Relaxed structures: Y4Al4O11

In Y4Al4O11, one Y atom in 8 (site 1 of 4) was replaced by Ca, Zr or La. All runs used one cell of 38 atoms, in which the atoms and the lattice relaxed.

Y4Al4O11 (Pm), relaxed in r2SCAN:
{"group": "Pm", "cell": {"a": 5.176, "b": 7.346, "c": 5.322, "beta": 90.17}, "sites": [["Al", "2c", 0.0108, 0.2525, 0.4455], ["Al", "2c", 0.5098, 0.251, 0.9468], ["O", "1a", 0.0919, 0, 0.426], ["O", "1a", 0.4294, 0, 0.9245], ["O", "1b", 0.5921, 0.5, 0.9682], ["O", "2c", 0.2161, 0.2918, 0.1521], ["O", "2c", 0.3035, 0.2939, 0.6531], ["O", "2c", 0.7158, 0.208, 0.241], ["O", "2c", 0.8036, 0.2087, 0.7396], ["Y", "1a", 0.0003, 0, 0.9995], ["Y", "1a", 0.5215, 0, 0.4985], ["Y", "1b", 0.0203, 0.5, 0.8904], ["Y", "1b", 0.5007, 0.5, 0.3956]]}

Y4Al4O11 (Pm), relaxed in PBEsol:
{"group": "Pm", "cell": {"a": 5.162, "b": 7.318, "c": 5.328, "beta": 90.13}, "sites": [["Al", "2c", 0.0101, 0.254, 0.4455], ["Al", "2c", 0.5101, 0.2509, 0.9465], ["O", "1a", 0.0945, 0, 0.4243], ["O", "1a", 0.4265, 0, 0.923], ["O", "1b", 0.5953, 0.5, 0.9696], ["O", "2c", 0.2149, 0.2935, 0.1506], ["O", "2c", 0.3053, 0.2953, 0.652], ["O", "2c", 0.7139, 0.2068, 0.2425], ["O", "2c", 0.8055, 0.2076, 0.7412], ["Y", "1a", 0.5219, 0, 0.5012], ["Y", "1a", 0.9995, 0, 0.0028], ["Y", "1b", 0.021, 0.5, 0.8892], ["Y", "1b", 0.4974, 0.5, 0.3921]]}

Y4Al4O11 (Pm), relaxed in r2SCAN+D3(BJ):
{"group": "Pm", "cell": {"a": 5.162, "b": 7.318, "c": 5.301, "beta": 90.18}, "sites": [["Al", "2c", 0.0108, 0.2531, 0.4454], ["Al", "2c", 0.5097, 0.251, 0.9468], ["O", "1a", 0.0911, 0, 0.4267], ["O", "1a", 0.4301, 0, 0.9252], ["O", "1b", 0.5915, 0.5, 0.9675], ["O", "2c", 0.2163, 0.2916, 0.1525], ["O", "2c", 0.3032, 0.2937, 0.6534], ["O", "2c", 0.7161, 0.2086, 0.2407], ["O", "2c", 0.8032, 0.2093, 0.7391], ["Y", "1a", 0.0005, 0, 0.9988], ["Y", "1a", 0.5211, 0, 0.4976], ["Y", "1b", 0.0201, 0.5, 0.891], ["Y", "1b", 0.5024, 0.5, 0.3966]]}

Y4Al4O11 (Pm), relaxed in HISS:
{"group": "Pm", "cell": {"a": 5.149, "b": 7.301, "c": 5.306, "beta": 90.16}, "sites": [["Al", "2c", 0.0107, 0.2526, 0.4455], ["Al", "2c", 0.5098, 0.2509, 0.9468], ["O", "1a", 0.092, 0, 0.4253], ["O", "1a", 0.4293, 0, 0.924], ["O", "1b", 0.5922, 0.5, 0.9688], ["O", "2c", 0.2151, 0.292, 0.1513], ["O", "2c", 0.3044, 0.294, 0.6522], ["O", "2c", 0.7149, 0.2082, 0.242], ["O", "2c", 0.8047, 0.2087, 0.7405], ["Y", "1a", 0.5218, 0, 0.5004], ["Y", "1a", 0.9999, 0, 0.0012], ["Y", "1b", 0.0204, 0.5, 0.8889], ["Y", "1b", 0.5005, 0.5, 0.3938]]}

Ca substituting for Y (site 1 of 4) in Y4Al4O11 (Pm), 1 in 8, spin-polarized, relaxed in r2SCAN:
38
Lattice="-5.1671 0 -5.2921 5.1918 0 -5.2873 5.1795 -7.3848 0.0024" pbc="T T T"
O 1.168 -2.192 -9.729
O 3.723 -5.786 -9.279
Y 2.602 -3.69 -8.466
O 0.505 0 -8.276
Al 5.274 -5.596 -8.239
Al 0.095 -1.789 -8.241
Y -2.436 0 -7.975
O 1.55 -5.2 -7.109
O 6.725 -5.192 -7.1
O 1.546 -2.193 -7.103
O 4.174 -5.801 -6.693
O -1.006 -1.584 -6.695
O 4.138 -1.6 -6.721
Y 0.111 -3.698 -5.839
Y 5.291 -3.686 -5.837
O -2.865 0 -5.712
O 2.243 0 -5.676
Al 2.643 -5.541 -5.567
Al 7.845 -5.527 -5.561
Al 2.665 -1.858 -5.563
Al -2.537 -1.844 -5.569
O -2.106 -3.683 -5.463
O 3.074 -3.702 -5.46
Y -0.002 0 -5.349
O 6.309 -5.217 -4.46
O 1.129 -2.167 -4.462
O 1.156 -5.193 -4.44
O 3.741 -5.847 -4.026
O 3.711 -1.599 -3.989
O -1.438 -1.538 -4.028
Y 2.59 -3.695 -3.176
O 0.5 0 -3.052
Al 5.254 -5.588 -2.925
Al 0.074 -1.797 -2.928
Y -2.459 0 -2.662
O 1.538 -2.185 -1.82
O 4.126 -5.785 -1.432
Ca 0.02 0 -0.077

Ca substituting for Y (site 1 of 4) in Y4Al4O11 (Pm), 1 in 8, spin-polarized, relaxed in PBEsol:
38
Lattice="-5.1544 0 -5.2986 5.1783 0 -5.293 5.1664 -7.3612 0.0028" pbc="T T T"
O 1.157 -2.201 -9.75
O 3.699 -5.774 -9.277
Y 2.581 -3.68 -8.494
Al 0.092 -1.791 -8.251
O 0.519 0 -8.301
Al 5.258 -5.57 -8.248
Y -2.426 0 -7.969
O 1.553 -5.171 -7.123
O 6.716 -5.163 -7.115
O 1.55 -2.198 -7.117
O 4.173 -5.792 -6.69
O -0.994 -1.569 -6.693
O 4.136 -1.583 -6.719
Y 0.116 -3.685 -5.858
Y 5.282 -3.676 -5.855
O -2.873 0 -5.727
O 2.221 0 -5.689
Al 2.637 -5.523 -5.573
Al 7.825 -5.51 -5.567
Al 2.659 -1.851 -5.57
Al -2.53 -1.838 -5.576
O -2.083 -3.671 -5.461
O 3.083 -3.69 -5.458
Y -0.008 0 -5.336
O 1.145 -5.16 -4.454
O 6.284 -5.189 -4.474
O 1.118 -2.173 -4.477
O 3.72 -5.839 -4.021
O 3.687 -1.587 -3.981
O -1.446 -1.522 -4.024
Y 2.569 -3.681 -3.198
O 0.514 0 -3.066
Al 5.237 -5.561 -2.929
Al 0.071 -1.8 -2.932
Y -2.45 0 -2.649
O 1.541 -2.19 -1.827
O 4.124 -5.778 -1.423
Ca 0.018 0 -0.062

Ca substituting for Y (site 1 of 4) in Y4Al4O11 (Pm), 1 in 8, spin-polarized, relaxed in r2SCAN+D3(BJ):
38
Lattice="-5.152 0 -5.2712 5.1791 0 -5.2688 5.1656 -7.3558 0.0012" pbc="T T T"
O 1.168 -2.181 -9.692
O 3.718 -5.76 -9.248
Y 2.606 -3.674 -8.429
Al 5.261 -5.57 -8.21
Al 0.096 -1.786 -8.211
O 0.501 0 -8.241
Y -2.43 0 -7.95
O 1.547 -5.18 -7.082
O 6.707 -5.173 -7.074
O 1.542 -2.182 -7.075
O 4.162 -5.774 -6.671
O -1.004 -1.582 -6.672
O 4.127 -1.597 -6.699
Y 0.111 -3.684 -5.815
Y 5.277 -3.672 -5.814
O -2.855 0 -5.686
O 2.243 0 -5.651
Al 2.636 -5.518 -5.547
Al 7.825 -5.505 -5.542
Al 2.659 -1.851 -5.543
Al -2.53 -1.837 -5.548
O -2.102 -3.668 -5.444
O 3.064 -3.687 -5.443
Y 0.001 0 -5.334
O 1.155 -5.174 -4.422
O 6.294 -5.199 -4.443
O 1.129 -2.157 -4.444
O 3.733 -5.819 -4.014
O 3.704 -1.595 -3.978
O -1.432 -1.537 -4.015
Y 2.593 -3.682 -3.159
O 0.496 0 -3.038
Al 5.24 -5.562 -2.917
Al 0.075 -1.794 -2.918
Y -2.454 0 -2.657
O 1.533 -2.175 -1.812
O 4.114 -5.758 -1.429
Ca 0.02 0 -0.079

Zr substituting for Y (site 1 of 4) in Y4Al4O11 (Pm), 1 in 8, spin-polarized, relaxed in r2SCAN:
38
Lattice="-5.1287 0 -5.3276 5.1917 0 -5.3595 5.1602 -7.3177 -0.0159" pbc="T T T"
Zr 0.075 0 -10.541
O 1.142 -2.074 -9.904
O 3.761 -5.838 -9.423
Y 2.637 -3.656 -8.6
O 0.518 0 -8.37
Al 5.26 -5.461 -8.303
Al 0.1 -1.857 -8.287
Y -2.452 0 -8.012
O 1.623 -5.153 -7.224
O 6.79 -5.16 -7.233
O 1.63 -2.158 -7.218
O 4.19 -5.769 -6.743
O -0.97 -1.549 -6.727
O 4.235 -1.493 -6.708
Y 5.301 -3.645 -5.957
Y 0.14 -3.673 -5.941
O -2.909 0 -5.795
O 2.191 0 -5.777
Al 7.832 -5.503 -5.654
Al 2.656 -5.487 -5.649
Al -2.504 -1.83 -5.633
Al 2.672 -1.814 -5.638
O -2.078 -3.665 -5.499
O 3.082 -3.653 -5.515
Y 0.011 0 -5.351
O 1.11 -5.244 -4.56
O 6.303 -5.167 -4.553
O 1.143 -2.151 -4.537
O 3.699 -5.785 -4.056
O 3.729 -1.48 -4.08
O -1.461 -1.533 -4.04
Y 2.606 -3.662 -3.256
O 0.485 0 -3.127
Al 5.238 -5.485 -2.975
Al 0.078 -1.833 -2.959
Y -2.44 0 -2.65
O 1.591 -2.165 -1.881
O 4.203 -5.825 -1.364

Zr substituting for Y (site 1 of 4) in Y4Al4O11 (Pm), 1 in 8, spin-polarized, relaxed in PBEsol:
38
Lattice="-5.1157 0 -5.3367 5.1744 0 -5.3646 5.145 -7.2869 -0.0139" pbc="T T T"
Zr 0.076 0 -10.543
O 1.129 -2.072 -9.925
O 3.741 -5.828 -9.431
Y 2.612 -3.64 -8.628
O 0.516 0 -8.397
Al 5.237 -5.425 -8.313
Al 0.092 -1.862 -8.3
Y -2.445 0 -8.011
O 1.625 -5.122 -7.238
O 6.778 -5.129 -7.248
O 1.633 -2.157 -7.234
O 4.183 -5.754 -6.743
O -0.962 -1.533 -6.729
O 4.232 -1.469 -6.7
Y 0.142 -3.66 -5.954
Y 5.287 -3.627 -5.968
O -2.922 0 -5.807
O 2.16 0 -5.795
Al 2.649 -5.463 -5.657
Al 7.809 -5.485 -5.659
Al -2.496 -1.824 -5.643
Al 2.664 -1.802 -5.645
O -2.057 -3.652 -5.501
O 3.088 -3.635 -5.515
Y 0.001 0 -5.339
O 1.1 -5.215 -4.574
O 6.277 -5.133 -4.562
O 1.132 -2.154 -4.548
O 3.677 -5.767 -4.051
O 3.712 -1.459 -4.081
O -1.469 -1.52 -4.037
Y 2.582 -3.647 -3.277
O 0.494 0 -3.137
Al 5.218 -5.451 -2.975
Al 0.073 -1.835 -2.961
Y -2.437 0 -2.643
O 1.596 -2.164 -1.887
O 4.202 -5.818 -1.349

Zr substituting for Y (site 1 of 4) in Y4Al4O11 (Pm), 1 in 8, spin-polarized, relaxed in r2SCAN+D3(BJ):
38
Lattice="-5.1147 0 -5.3071 5.1775 0 -5.3389 5.1461 -7.2917 -0.0159" pbc="T T T"
Zr 0.075 0 -10.504
O 1.139 -2.067 -9.864
O 3.751 -5.813 -9.387
Y 2.639 -3.645 -8.562
Al 5.247 -5.437 -8.273
Al 0.101 -1.855 -8.257
O 0.513 0 -8.334
Y -2.447 0 -7.985
O 1.617 -5.136 -7.195
O 6.771 -5.142 -7.205
O 1.625 -2.15 -7.189
O 4.177 -5.744 -6.72
O -0.969 -1.547 -6.704
O 4.222 -1.49 -6.683
Y 0.14 -3.659 -5.916
Y 5.286 -3.632 -5.932
O -2.898 0 -5.767
O 2.188 0 -5.751
Al 2.649 -5.466 -5.627
Al 7.81 -5.483 -5.633
Al -2.498 -1.825 -5.611
Al 2.664 -1.808 -5.617
O -2.075 -3.653 -5.482
O 3.071 -3.639 -5.497
Y 0.011 0 -5.334
O 1.108 -5.225 -4.54
O 6.286 -5.151 -4.534
O 1.14 -2.141 -4.518
O 3.72 -1.479 -4.064
O 3.69 -5.76 -4.042
O -1.457 -1.532 -4.026
Y 2.607 -3.647 -3.239
O 0.48 0 -3.113
Al 5.224 -5.461 -2.964
Al 0.078 -1.831 -2.948
Y -2.435 0 -2.644
O 1.586 -2.155 -1.872
O 4.191 -5.802 -1.36

Zr substituting for Y (site 1 of 4) in Y4Al4O11 (Pm), 1 in 8, spin-polarized, relaxed in HSE06:
38
Lattice="-5.1206 0 -5.3311 5.1762 0 -5.3559 5.1484 -7.2987 -0.0124" pbc="T T T"
Zr 0.063 0 -10.539
O 1.129 -2.078 -9.908
O 3.741 -5.828 -9.415
Y 2.614 -3.645 -8.609
O 0.523 0 -8.383
Al 5.242 -5.447 -8.301
Al 0.093 -1.852 -8.289
Y -2.449 0 -8.004
O 1.62 -5.136 -7.227
O 6.774 -5.142 -7.232
O 1.625 -2.157 -7.22
O 4.182 -5.763 -6.734
O -0.967 -1.536 -6.722
O 4.225 -1.485 -6.7
Y 5.286 -3.637 -5.958
Y 0.138 -3.662 -5.945
O -2.917 0 -5.797
O 2.175 0 -5.781
Al 2.646 -5.474 -5.647
Al 7.812 -5.49 -5.648
Al -2.502 -1.824 -5.635
Al 2.664 -1.809 -5.636
O -2.068 -3.655 -5.494
O 3.08 -3.644 -5.507
Y 0.005 0 -5.34
O 1.101 -5.22 -4.564
O 6.281 -5.147 -4.553
O 1.133 -2.152 -4.541
O 3.713 -1.471 -4.072
O 3.683 -5.776 -4.048
O -1.465 -1.523 -4.035
Y 2.586 -3.654 -3.266
O 0.49 0 -3.13
Al 5.223 -5.467 -2.97
Al 0.075 -1.831 -2.958
Y -2.432 0 -2.641
O 1.592 -2.163 -1.884
O 4.197 -5.813 -1.356

Zr substituting for Y (site 1 of 4) in Y4Al4O11 (Pm), 1 in 8, spin-polarized, relaxed in HISS:
38
Lattice="-5.1072 0 -5.3132 5.1619 0 -5.3372 5.1345 -7.2747 -0.012" pbc="T T T"
Zr 0.059 0 -10.512
O 1.126 -2.072 -9.871
O 3.73 -5.8 -9.382
Y 2.615 -3.634 -8.577
O 0.518 0 -8.353
Al 5.23 -5.431 -8.273
Al 0.095 -1.844 -8.261
Y -2.441 0 -7.978
O 1.613 -5.124 -7.202
O 6.753 -5.129 -7.206
O 1.619 -2.145 -7.194
O 4.169 -5.742 -6.713
O -0.966 -1.533 -6.701
O 4.211 -1.486 -6.679
Y 0.137 -3.648 -5.927
Y 5.271 -3.627 -5.939
O -2.905 0 -5.771
O 2.179 0 -5.756
Al 2.637 -5.456 -5.627
Al 7.789 -5.47 -5.628
Al -2.497 -1.819 -5.615
Al 2.654 -1.805 -5.616
O -2.07 -3.642 -5.48
O 3.065 -3.632 -5.492
Y 0.006 0 -5.323
O 1.099 -5.203 -4.545
O 6.263 -5.136 -4.536
O 1.128 -2.138 -4.524
O 3.702 -1.475 -4.057
O 3.675 -5.752 -4.035
O -1.46 -1.523 -4.023
Y 2.587 -3.64 -3.252
O 0.483 0 -3.113
Al 5.21 -5.45 -2.96
Al 0.075 -1.825 -2.948
Y -2.424 0 -2.632
O 1.586 -2.151 -1.876
O 4.184 -5.789 -1.354

La substituting for Y (site 1 of 4) in Y4Al4O11 (Pm), 1 in 8, relaxed in r2SCAN:
38
Lattice="-5.2099 0 -5.3259 5.217 0 -5.304 5.2135 -7.3736 0.011" pbc="T T T"
O 1.17 -2.167 -9.785
O 3.726 -5.803 -9.332
Y 2.631 -3.689 -8.49
Al 0.062 -1.876 -8.257
O 0.472 0 -8.306
Al 5.275 -5.497 -8.246
Y -2.476 0 -8.006
O 1.563 -5.234 -7.124
O 6.771 -5.186 -7.124
O 1.558 -2.187 -7.135
O 4.12 -1.634 -6.761
O 4.198 -5.798 -6.699
O -1.016 -1.575 -6.71
Y 0.105 -3.685 -5.878
Y 5.318 -3.689 -5.867
O -2.831 0 -5.712
O 2.264 0 -5.723
Al 2.69 -5.508 -5.584
Al 7.854 -5.506 -5.584
Al -2.523 -1.865 -5.595
Al 2.64 -1.868 -5.595
O -2.13 -3.682 -5.478
O 3.084 -3.692 -5.467
Y -0.006 0 -5.34
O 1.166 -5.207 -4.471
O 6.346 -5.233 -4.487
O 1.132 -2.141 -4.498
O -1.458 -1.535 -4.05
O 3.755 -5.839 -4.039
O 3.722 -1.57 -4.017
Y 2.628 -3.685 -3.175
Al 5.266 -5.491 -2.956
Al 0.052 -1.883 -2.967
O 0.471 0 -3.015
Y -2.522 0 -2.708
O 1.559 -2.14 -1.809
O 4.116 -5.74 -1.446
La 0.033 0 -0.133

La substituting for Y (site 1 of 4) in Y4Al4O11 (Pm), 1 in 8, relaxed in PBEsol:
38
Lattice="-5.1956 0 -5.33 5.2026 0 -5.3081 5.1991 -7.3445 0.011" pbc="T T T"
O 1.158 -2.173 -9.805
O 3.705 -5.79 -9.33
Y 2.605 -3.676 -8.516
Al 5.257 -5.466 -8.255
Al 0.058 -1.878 -8.266
O 0.485 0 -8.328
Y -2.466 0 -7.995
O 1.568 -5.202 -7.135
O 6.762 -5.156 -7.137
O 1.563 -2.189 -7.148
O 4.118 -1.618 -6.757
O 4.197 -5.785 -6.695
O -1.002 -1.559 -6.706
Y 0.108 -3.669 -5.892
Y 5.307 -3.676 -5.881
O -2.836 0 -5.723
O 2.242 0 -5.733
Al 2.684 -5.487 -5.59
Al 7.834 -5.487 -5.589
Al -2.515 -1.858 -5.601
Al 2.635 -1.858 -5.6
O -2.105 -3.669 -5.473
O 3.094 -3.676 -5.462
Y -0.011 0 -5.323
O 1.155 -5.172 -4.486
O 6.321 -5.2 -4.499
O 1.122 -2.144 -4.51
O 3.734 -5.826 -4.032
O 3.701 -1.554 -4.011
O -1.465 -1.519 -4.043
Y 2.602 -3.668 -3.196
Al 5.248 -5.459 -2.957
Al 0.049 -1.885 -2.968
O 0.485 0 -3.023
Y -2.513 0 -2.693
O 1.564 -2.143 -1.816
O 4.114 -5.727 -1.438
La 0.03 0 -0.116

La substituting for Y (site 1 of 4) in Y4Al4O11 (Pm), 1 in 8, relaxed in r2SCAN+D3(BJ):
38
Lattice="-5.1951 0 -5.3032 5.205 0 -5.2842 5.2001 -7.3441 0.0095" pbc="T T T"
O 1.172 -2.156 -9.744
O 3.721 -5.777 -9.299
Y 2.637 -3.672 -8.449
O 0.468 0 -8.268
Al 5.264 -5.471 -8.215
Al 0.064 -1.873 -8.225
Y -2.469 0 -7.978
O 1.558 -5.214 -7.094
O 6.753 -5.167 -7.095
O 1.553 -2.177 -7.105
O 4.185 -5.771 -6.677
O -1.015 -1.574 -6.687
O 4.108 -1.634 -6.74
Y 0.105 -3.67 -5.85
Y 5.305 -3.674 -5.841
O -2.82 0 -5.685
O 2.265 0 -5.697
Al 2.684 -5.486 -5.563
Al 7.835 -5.483 -5.564
Al -2.516 -1.858 -5.572
Al 2.635 -1.861 -5.573
O -2.125 -3.667 -5.458
O 3.075 -3.677 -5.449
Y -0.002 0 -5.324
O 1.167 -5.188 -4.45
O 6.332 -5.214 -4.468
O 1.132 -2.13 -4.478
O 3.749 -5.812 -4.026
O 3.716 -1.567 -4.005
O -1.451 -1.533 -4.036
Y 2.632 -3.672 -3.155
Al 0.054 -1.88 -2.956
O 0.467 0 -3
Al 5.254 -5.464 -2.946
Y -2.517 0 -2.702
O 1.553 -2.13 -1.8
O 4.103 -5.711 -1.446
La 0.033 0 -0.137

La substituting for Y (site 1 of 4) in Y4Al4O11 (Pm), 1 in 8, relaxed in HSE06:
38
Lattice="-5.1978 0 -5.3296 5.2018 0 -5.3047 5.1998 -7.3563 0.0124" pbc="T T T"
O 1.157 -2.17 -9.798
O 3.706 -5.797 -9.328
Y 2.608 -3.682 -8.508
Al 0.058 -1.874 -8.26
O 0.478 0 -8.322
Al 5.258 -5.482 -8.248
Y -2.47 0 -7.996
O 1.565 -5.215 -7.133
O 6.759 -5.169 -7.132
O 1.559 -2.188 -7.144
O 4.116 -1.621 -6.753
O 4.194 -5.792 -6.692
O -1.005 -1.564 -6.704
Y 0.105 -3.675 -5.889
Y 5.304 -3.681 -5.877
O -2.835 0 -5.722
O 2.247 0 -5.73
Al 2.683 -5.496 -5.586
Al 7.832 -5.494 -5.586
Al -2.517 -1.86 -5.598
Al 2.633 -1.862 -5.598
O -2.116 -3.674 -5.474
O 3.084 -3.682 -5.462
Y -0.011 0 -5.327
O 1.155 -5.186 -4.481
O 6.322 -5.214 -4.494
O 1.122 -2.143 -4.506
O 3.737 -5.831 -4.032
O 3.704 -1.56 -4.011
O -1.463 -1.525 -4.044
Y 2.606 -3.674 -3.191
Al 5.249 -5.476 -2.955
Al 0.049 -1.881 -2.967
O 0.477 0 -3.022
Y -2.513 0 -2.695
O 1.563 -2.141 -1.816
O 4.114 -5.735 -1.436
La 0.03 0 -0.116

La substituting for Y (site 1 of 4) in Y4Al4O11 (Pm), 1 in 8, relaxed in HISS:
38
Lattice="-5.1835 0 -5.3108 5.1881 0 -5.2866 5.1858 -7.3313 0.0121" pbc="T T T"
O 1.156 -2.158 -9.762
O 3.699 -5.77 -9.298
Y 2.611 -3.668 -8.475
O 0.468 0 -8.289
Al 5.245 -5.464 -8.219
Al 0.059 -1.867 -8.232
Y -2.463 0 -7.97
O 1.559 -5.203 -7.107
O 6.739 -5.157 -7.107
O 1.554 -2.174 -7.119
O 4.182 -5.767 -6.671
O -1.004 -1.564 -6.683
O 4.104 -1.624 -6.733
Y 0.104 -3.662 -5.869
Y 5.289 -3.669 -5.857
O -2.82 0 -5.696
O 2.25 0 -5.707
Al 2.676 -5.477 -5.566
Al 7.811 -5.474 -5.567
Al -2.51 -1.854 -5.578
Al 2.625 -1.857 -5.579
O -2.118 -3.661 -5.459
O 3.068 -3.67 -5.447
Y -0.008 0 -5.312
O 1.153 -5.173 -4.463
O 6.305 -5.202 -4.477
O 1.119 -2.129 -4.489
O 3.729 -5.804 -4.019
O 3.697 -1.561 -3.999
O -1.457 -1.528 -4.031
Y 2.609 -3.663 -3.176
Al 0.05 -1.874 -2.957
O 0.467 0 -3.007
Al 5.236 -5.458 -2.945
Y -2.507 0 -2.689
O 1.557 -2.128 -1.809
O 4.101 -5.708 -1.434
La 0.03 0 -0.121
